Relaxed structures: ZrCo2Sn

In ZrCo2Sn, every Co atom was replaced by Fe, Ni, Ru or Rh. Each began in the structure of ZrCo2Sn, and the atoms and the lattice relaxed within its symmetry.

ZrCo2Sn (Fm-3m), spin-polarized, relaxed in WC (Quantum ESPRESSO):
{"group": "Fm-3m", "cell": {"a": 6.211}, "sites": [["Co", "8c", 0.25, 0.25, 0.25], ["Sn", "4a", 0, 0, 0], ["Zr", "4b", 0, 0, 0.5]]}

ZrCo2Sn (Fm-3m), spin-polarized, relaxed in r2SCAN (VASP):
{"group": "Fm-3m", "cell": {"a": 6.262}, "sites": [["Co", "8c", 0.25, 0.25, 0.25], ["Sn", "4a", 0, 0, 0], ["Zr", "4b", 0, 0, 0.5]]}

ZrFe2Sn (Fm-3m), relaxed in WC (Quantum ESPRESSO):
{"group": "Fm-3m", "cell": {"a": 6.165}, "sites": [["Fe", "8c", 0.25, 0.25, 0.25], ["Sn", "4a", 0, 0, 0], ["Zr", "4b", 0, 0, 0.5]]}

ZrNi2Sn (Fm-3m), relaxed in WC (Quantum ESPRESSO):
{"group": "Fm-3m", "cell": {"a": 6.235}, "sites": [["Ni", "8c", 0.25, 0.25, 0.25], ["Sn", "4a", 0, 0, 0], ["Zr", "4b", 0, 0, 0.5]]}

ZrRu2Sn (Fm-3m), relaxed in PBEsol (GPAW):
{"group": "Fm-3m", "cell": {"a": 6.394}, "sites": [["Ru", "8c", 0.25, 0.25, 0.25], ["Sn", "4a", 0, 0, 0], ["Zr", "4b", 0, 0, 0.5]]}

ZrRu2Sn (Fm-3m), relaxed in WC (Quantum ESPRESSO):
{"group": "Fm-3m", "cell": {"a": 6.407}, "sites": [["Ru", "8c", 0.25, 0.25, 0.25], ["Sn", "4a", 0, 0, 0], ["Zr", "4b", 0, 0, 0.5]]}

ZrRh2Sn (Fm-3m), unstable to distortion according to a learned potential, relaxed in PBEsol (GPAW):
{"group": "Fm-3m", "cell": {"a": 6.457}, "sites": [["Rh", "8c", 0.25, 0.25, 0.25], ["Sn", "4a", 0, 0, 0], ["Zr", "4b", 0, 0, 0.5]]}

ZrRh2Sn (Fm-3m), unstable to distortion according to a learned potential, relaxed in WC (Quantum ESPRESSO):
{"group": "Fm-3m", "cell": {"a": 6.461}, "sites": [["Rh", "8c", 0.25, 0.25, 0.25], ["Sn", "4a", 0, 0, 0], ["Zr", "4b", 0, 0, 0.5]]}

ZrRh2Sn (Fm-3m), unstable to distortion according to a learned potential, relaxed in r2SCAN (VASP):
{"group": "Fm-3m", "cell": {"a": 6.491}, "sites": [["Rh", "8c", 0.25, 0.25, 0.25], ["Sn", "4a", 0, 0, 0], ["Zr", "4b", 0, 0, 0.5]]}

ZrRh2Sn (Fm-3m), held on the lattice of ZrCo2Sn, relaxed in PBEsol (GPAW):
{"group": "Fm-3m", "cell": {"a": 6.202}, "sites": [["Rh", "8c", 0.25, 0.25, 0.25], ["Sn", "4a", 0, 0, 0], ["Zr", "4b", 0, 0, 0.5]]}

ZrRh2Sn (Fm-3m), held on the lattice of ZrCo2Sn, relaxed in WC (Quantum ESPRESSO):
{"group": "Fm-3m", "cell": {"a": 6.211}, "sites": [["Rh", "8c", 0.25, 0.25, 0.25], ["Sn", "4a", 0, 0, 0], ["Zr", "4b", 0, 0, 0.5]]}

ZrRh2Sn (Fm-3m), held on the lattice of ZrCo2Sn, relaxed in r2SCAN (VASP):
{"group": "Fm-3m", "cell": {"a": 6.262}, "sites": [["Rh", "8c", 0.25, 0.25, 0.25], ["Sn", "4a", 0, 0, 0], ["Zr", "4b", 0, 0, 0.5]]}
